Relaxed structures: YRhTe

In YRhTe, every Te atom was replaced by S or Se. Each began in the structure of YRhTe, and the atoms and the lattice relaxed within its symmetry.

YRhTe (F-43m), relaxed in rSCAN (GPAW):
{"group": "F-43m", "cell": {"a": 6.502}, "sites": [["Rh", "4c", 0.25, 0.25, 0.25], ["Te", "4b", 0, 0, 0.5], ["Y", "4a", 0, 0, 0]]}

YRhTe (F-43m), relaxed in SCAN+rVV10 (VASP):
{"group": "F-43m", "cell": {"a": 6.449}, "sites": [["Rh", "4c", 0.25, 0.25, 0.25], ["Te", "4b", 0, 0, 0.5], ["Y", "4a", 0, 0, 0]]}

YRhS (F-43m), relaxed in PBEsol (Quantum ESPRESSO):
{"group": "F-43m", "cell": {"a": 6.091}, "sites": [["Rh", "4c", 0.25, 0.25, 0.25], ["S", "4b", 0, 0, 0.5], ["Y", "4a", 0, 0, 0]]}

YRhS (F-43m), relaxed in rSCAN (GPAW):
{"group": "F-43m", "cell": {"a": 6.152}, "sites": [["Rh", "4c", 0.25, 0.25, 0.25], ["S", "4b", 0, 0, 0.5], ["Y", "4a", 0, 0, 0]]}

YRhS (F-43m), relaxed in SCAN+rVV10 (VASP):
{"group": "F-43m", "cell": {"a": 6.128}, "sites": [["Rh", "4c", 0.25, 0.25, 0.25], ["S", "4b", 0, 0, 0.5], ["Y", "4a", 0, 0, 0]]}

YRhSe (F-43m), relaxed in PBEsol (Quantum ESPRESSO):
{"group": "F-43m", "cell": {"a": 6.233}, "sites": [["Rh", "4c", 0.25, 0.25, 0.25], ["Se", "4b", 0, 0, 0.5], ["Y", "4a", 0, 0, 0]]}

YRhSe (F-43m), relaxed in rSCAN (GPAW):
{"group": "F-43m", "cell": {"a": 6.292}, "sites": [["Rh", "4c", 0.25, 0.25, 0.25], ["Se", "4b", 0, 0, 0.5], ["Y", "4a", 0, 0, 0]]}

YRhSe (F-43m), relaxed in SCAN+rVV10 (VASP):
{"group": "F-43m", "cell": {"a": 6.264}, "sites": [["Rh", "4c", 0.25, 0.25, 0.25], ["Se", "4b", 0, 0, 0.5], ["Y", "4a", 0, 0, 0]]}

YRhSe (F-43m), held on the lattice of YRhTe, relaxed in r2SCAN (VASP):
{"group": "F-43m", "cell": {"a": 6.504}, "sites": [["Rh", "4c", 0.25, 0.25, 0.25], ["Se", "4b", 0, 0, 0.5], ["Y", "4a", 0, 0, 0]]}

YRhSe (F-43m), held on the lattice of YRhTe, relaxed in PBEsol (Quantum ESPRESSO):
{"group": "F-43m", "cell": {"a": 6.446}, "sites": [["Rh", "4c", 0.25, 0.25, 0.25], ["Se", "4b", 0, 0, 0.5], ["Y", "4a", 0, 0, 0]]}

YRhSe (F-43m), held on the lattice of YRhTe, relaxed in rSCAN (GPAW):
{"group": "F-43m", "cell": {"a": 6.502}, "sites": [["Rh", "4c", 0.25, 0.25, 0.25], ["Se", "4b", 0, 0, 0.5], ["Y", "4a", 0, 0, 0]]}

YRhSe (F-43m), held on the lattice of YRhTe, relaxed in SCAN+rVV10 (VASP):
{"group": "F-43m", "cell": {"a": 6.449}, "sites": [["Rh", "4c", 0.25, 0.25, 0.25], ["Se", "4b", 0, 0, 0.5], ["Y", "4a", 0, 0, 0]]}
